Crystal record: HfPt2Sn (Fm-3m)

HfPt2Sn was modelled from HfNi2Sn (Fm-3m) by replacing Ni by Pt.

How was it computed?
VASP relaxed the cell in r2SCAN, with PBE PAW potentials (Sn_d, Hf_pv, Pt), a 450 eV cutoff, Gaussian smearing of 0.1 eV. That geometry also served for all-electron PBEsol+SOC (Elk). A copy was also relaxed with PBEsol (VASP) and the machine-learned potential MACE-MPA-0.

Computing times, on virtual CPUs of a shared Intel Xeon server
Method | k-points | One run
r2SCAN (VASP) | 11×11×11 | not given
r2SCAN (GPAW) | 11×11×11 | 3.6 min on 2 CPUs
PBEsol (VASP) | 11×11×11 | not given
PBEsol+SOC (Elk) | 11×11×11 | not given
MS2 (GPAW) | 11×11×11 | 1.7 min on 4 CPUs
MACE-MPA-0 | n/a | under 1 s on 1 CPU
One run is the wall time to compute the 4-atom cell from scratch, at fixed geometry with those k-points, plus any analysis of its bands, orbitals and charges, which differs between methods.

A machine-learned potential finds that this structure, once disturbed, distorts and gains at least 106 meV per atom. The Fermi velocity is from interpolated bands, which at times puts it 10 to 20% too low. The density of states is a broadened average over interpolated bands, and can be 20% or more from the value at the Fermi level itself.

Where are the atoms?
The crystal is cubic (Fm-3m). Its primitive cell in extended XYZ format, in Å:
4
Lattice="0 3.3011 3.3011 3.3011 0 3.3011 3.3011 3.3011 0" pbc="T T T"
Pt 1.651 1.651 1.651
Pt 4.952 4.952 4.952
Sn 0 0 0
Hf 3.301 3.301 3.301

What does the calculation predict?
Formation energy (eV/atom): r2SCAN gives −0.796, PBEsol gives −0.771, MACE-MPA-0 gives −0.756
Volume per atom (Å³): r2SCAN gives 17.99, PBEsol gives 17.71, MACE-MPA-0 gives 18.46
Density of states at E_F (states/eV per atom): r2SCAN gives 0.47, PBEsol gives 0.51, PBEsol+SOC gives 0.52
Highest phonon at Γ (cm⁻¹): PBEsol gives 142, MACE-MPA-0 gives 143
Mean Fermi velocity (10⁵ m/s): r2SCAN gives 6.9, PBEsol gives 6.5, PBEsol+SOC gives 6.3

It has no band gap in r2SCAN, and the states at the Fermi level are mainly Pt d and Hf d.

What is known of its stability?
At 0 K, LDA in the program GPAW finds no imaginary vibration at the zone centre, though local-orbital PBEsol in the program CP2K finds almost no stiffness against one strain.